Relaxed structures: SrO2

Shear strain was applied to SrO2 between [010] and [001]. The strain is the decrease of the right angle between them, in hundredths of a radian. Only the atoms relaxed in the strained cells.

SrO2 (C2/c), relaxed in HSE06 (VASP):
{"group": "C2/c", "cell": {"a": 7.156, "b": 3.876, "c": 7.44, "beta": 117.62}, "sites": [["O", "8f", 0.2414, 0.1537, 0.0815], ["Sr", "4e", 0, 0.1497, 0.25]]}

SrO2 (C2/c), relaxed in vdW-DF-cx (SIESTA):
{"group": "C2/c", "cell": {"a": 7.281, "b": 3.819, "c": 7.396, "beta": 118.79}, "sites": [["O", "8f", 0.2366, 0.1607, 0.0846], ["Sr", "4e", 0, 0.1639, 0.25]]}

SrO2 (C2/c), +0.75% shear strain between [010] and [001], relaxed in HSE06 (VASP):
{"group": "P-1", "cell": {"a": 3.875, "b": 4.064, "c": 6.859, "alpha": 83.43, "beta": 73.97, "gamma": 61.72}, "sites": [["O", "2i", 0.3141, 0.598, 0.0814], ["O", "2i", 0.4944, 0.9002, 0.4183], ["Sr", "2i", 0.1002, 0.7504, 0.7498]]}

SrO2 (C2/c), +0.75% shear strain between [010] and [001], relaxed in PBEsol (VASP):
{"group": "P-1", "cell": {"a": 3.824, "b": 4.059, "c": 6.758, "alpha": 83.39, "beta": 73.94, "gamma": 62.1}, "sites": [["O", "2i", 0.3129, 0.6057, 0.0832], ["O", "2i", 0.4972, 0.1076, 0.5834], ["Sr", "2i", 0.0934, 0.7504, 0.7497]]}

SrO2 (C2/c), +0.75% shear strain between [010] and [001], relaxed in r2SCAN (VASP):
{"group": "P-1", "cell": {"a": 3.822, "b": 4.094, "c": 6.794, "alpha": 82.93, "beta": 74.04, "gamma": 62.38}, "sites": [["O", "2i", 0.3156, 0.6112, 0.0825], ["O", "2i", 0.4894, 0.1132, 0.5826], ["Sr", "2i", 0.0883, 0.7504, 0.7497]]}

SrO2 (C2/c), +0.75% shear strain between [010] and [001], relaxed in vdW-DF-cx (SIESTA):
{"group": "P-1", "cell": {"a": 3.815, "b": 4.106, "c": 6.743, "alpha": 83.21, "beta": 73.95, "gamma": 62.52}, "sites": [["O", "2i", 0.3136, 0.6109, 0.0845], ["O", "2i", 0.4895, 0.1132, 0.5845], ["Sr", "2i", 0.085, 0.7506, 0.7497]]}

SrO2 (C2/c), +1.5% shear strain between [010] and [001], relaxed in HSE06 (VASP):
{"group": "P-1", "cell": {"a": 3.875, "b": 4.058, "c": 6.847, "alpha": 83.63, "beta": 74.31, "gamma": 61.88}, "sites": [["O", "2i", 0.3147, 0.5972, 0.0812], ["O", "2i", 0.495, 0.8993, 0.4182], ["Sr", "2i", 0.1, 0.7507, 0.7496]]}

SrO2 (C2/c), +1.5% shear strain between [010] and [001], relaxed in PBEsol (VASP):
{"group": "P-1", "cell": {"a": 3.824, "b": 4.053, "c": 6.746, "alpha": 83.59, "beta": 74.29, "gamma": 62.25}, "sites": [["O", "2i", 0.3135, 0.6047, 0.0831], ["O", "2i", 0.4966, 0.1085, 0.5835], ["Sr", "2i", 0.0932, 0.7508, 0.7495]]}

SrO2 (C2/c), +1.5% shear strain between [010] and [001], relaxed in r2SCAN (VASP):
{"group": "P-1", "cell": {"a": 3.822, "b": 4.088, "c": 6.782, "alpha": 83.13, "beta": 74.39, "gamma": 62.54}, "sites": [["O", "2i", 0.3161, 0.61, 0.0824], ["O", "2i", 0.4886, 0.1144, 0.5826], ["Sr", "2i", 0.0882, 0.751, 0.7494]]}

SrO2 (C2/c), +1.5% shear strain between [010] and [001], relaxed in vdW-DF-cx (SIESTA):
{"group": "P-1", "cell": {"a": 3.815, "b": 4.1, "c": 6.731, "alpha": 83.41, "beta": 74.29, "gamma": 62.68}, "sites": [["O", "2i", 0.3141, 0.6099, 0.0844], ["O", "2i", 0.4889, 0.1142, 0.5846], ["Sr", "2i", 0.0849, 0.751, 0.7494]]}

SrO2 (C2/c), +2.25% shear strain between [010] and [001], relaxed in HSE06 (VASP):
{"group": "P-1", "cell": {"a": 3.875, "b": 4.052, "c": 6.835, "alpha": 83.83, "beta": 74.66, "gamma": 62.04}, "sites": [["O", "2i", 0.3153, 0.5964, 0.081], ["O", "2i", 0.4955, 0.8984, 0.418], ["Sr", "2i", 0.0999, 0.751, 0.7494]]}

SrO2 (C2/c), +2.25% shear strain between [010] and [001], relaxed in PBEsol (VASP):
{"group": "P-1", "cell": {"a": 3.825, "b": 4.047, "c": 6.734, "alpha": 83.79, "beta": 74.63, "gamma": 62.41}, "sites": [["O", "2i", 0.314, 0.6038, 0.083], ["O", "2i", 0.496, 0.1095, 0.5836], ["Sr", "2i", 0.0931, 0.7513, 0.7492]]}

SrO2 (C2/c), +2.25% shear strain between [010] and [001], relaxed in r2SCAN (VASP):
{"group": "P-1", "cell": {"a": 3.822, "b": 4.082, "c": 6.77, "alpha": 83.33, "beta": 74.74, "gamma": 62.7}, "sites": [["O", "2i", 0.3165, 0.6088, 0.0824], ["O", "2i", 0.4878, 0.1156, 0.5826], ["Sr", "2i", 0.088, 0.7515, 0.7491]]}

SrO2 (C2/c), +2.25% shear strain between [010] and [001], relaxed in vdW-DF-cx (SIESTA):
{"group": "P-1", "cell": {"a": 3.815, "b": 4.094, "c": 6.719, "alpha": 83.61, "beta": 74.64, "gamma": 62.84}, "sites": [["O", "2i", 0.3146, 0.6088, 0.0843], ["O", "2i", 0.4883, 0.1153, 0.5846], ["Sr", "2i", 0.0848, 0.7515, 0.749]]}
